Relaxed structures: In3AlSb2As2

The amount of Si in In3AlSb2As2 was varied, by putting it in place of one Sb atom in cells of 32 and 16 atoms. In each cell the atoms and the lattice relaxed.

Si substituting for Sb in In3AlSb2As2 (C2), 12.5% Si, relaxed in r2SCAN (VASP):
32
Lattice="-2.7583 6.2055 5.5417 -2.7594 -6.1986 5.5335 13.8108 0.0012 0.0081" pbc="T T T"
In 9.559 0.122 1.304
Sb 0.678 -1.481 1.986
Si 7.57 1.637 1.967
In 5.705 -0.015 2.726
In 12.42 2.966 2.781
Sb 10.357 -1.449 3.525
Sb 3.513 1.598 3.559
In 8.157 2.983 4.11
In 8.219 -3.095 4.3
In 1.348 -0.023 4.294
As -0.798 -4.719 4.866
As 6.108 -1.613 4.869
As -0.755 1.478 4.899
As 6.162 4.574 4.917
Al 11.024 -6.034 5.541
Al 11.048 0.171 5.538
Al 4.152 3.286 5.533
Al 4.204 -3.017 5.671
As 9.032 -4.739 6.214
As 2.19 -1.651 6.206
As 9.059 1.498 6.15
As 2.183 4.608 6.229
In 0.073 -3.121 6.806
In 6.988 -0.022 6.792
In 0.098 3.1 6.826
Sb -2.085 -1.478 7.523
Sb 4.823 1.621 7.533
In 2.765 -0.154 8.334
In 9.643 2.978 8.283
Sb 7.58 -1.5 9.107
Sb 0.73 1.631 9.135
In -1.438 -0.006 9.826

Si substituting for Sb in In3AlSb2As2 (C2), 12.5% Si, relaxed in PBEsol (VASP):
32
Lattice="-2.7506 6.1845 5.5212 -2.7518 -6.1779 5.5132 13.7586 0.0013 0.0011" pbc="T T T"
In 9.52 0.119 1.295
Sb 0.675 -1.48 1.979
Si 7.541 1.628 1.959
In 5.682 -0.014 2.712
In 12.371 2.959 2.763
Sb 10.315 -1.447 3.501
Sb 3.5 1.587 3.541
In 8.124 2.97 4.089
In 8.186 -3.086 4.278
In 1.341 -0.023 4.274
As -0.79 -4.699 4.844
As 6.085 -1.602 4.839
As -0.749 1.477 4.876
As 6.148 4.562 4.894
Al 10.98 -6.012 5.512
Al 11.002 0.17 5.51
Al 4.134 3.276 5.508
Al 4.186 -3.006 5.648
As 9.014 1.499 6.125
As 8.986 -4.722 6.189
As 2.173 -1.642 6.182
As 2.165 4.596 6.209
In 0.069 -3.112 6.782
In 6.957 -0.024 6.762
In 0.092 3.086 6.801
Sb -2.08 -1.477 7.496
Sb 4.801 1.612 7.502
In 9.603 2.972 8.247
In 2.75 -0.153 8.301
Sb 7.544 -1.5 9.066
Sb 0.724 1.624 9.099
In -1.435 -0.008 9.786

Si substituting for Sb in In3AlSb2As2 (C2), 25% Si, relaxed in r2SCAN (VASP):
16
Lattice="6.8672 -3.0974 -0.0212 4.1024 3.0955 5.5143 -2.7476 -6.1587 5.5058" pbc="T T T"
Sb 0.673 -1.478 1.978
Sb 3.431 -4.582 3.562
In 8.179 -3.101 4.261
As 6.066 -1.607 4.828
As -0.739 -4.702 4.883
Al 4.109 -9.079 5.467
Al 4.142 -2.997 5.625
As 2.157 -7.738 6.133
As 2.13 -1.65 6.184
In 6.759 -6.062 6.788
In 6.941 -0.012 6.761
Si 4.778 -4.538 7.447
In 2.886 -6.174 8.191
In 2.709 -0.143 8.284
Sb 0.714 -4.539 9.01
In 5.346 -3.199 9.599

Si substituting for Sb in In3AlSb2As2 (C2), 25% Si, relaxed in PBEsol (VASP):
16
Lattice="6.8483 -3.077 -0.0131 4.1015 3.0838 5.4923 -2.7416 -6.1359 5.48" pbc="T T T"
Sb 0.669 -1.477 1.973
Sb 3.418 -4.56 3.554
In 8.162 -3.079 4.25
As 6.057 -1.587 4.805
As -0.727 -4.68 4.861
Al 4.099 -9.035 5.449
Al 4.141 -2.981 5.605
As 2.14 -7.699 6.115
As 2.121 -1.642 6.159
In 6.933 -0.014 6.739
In 6.746 -6.032 6.769
Si 4.768 -4.52 7.424
In 2.883 -6.144 8.153
In 2.71 -0.143 8.249
Sb 0.716 -4.525 8.968
In 5.345 -3.186 9.559
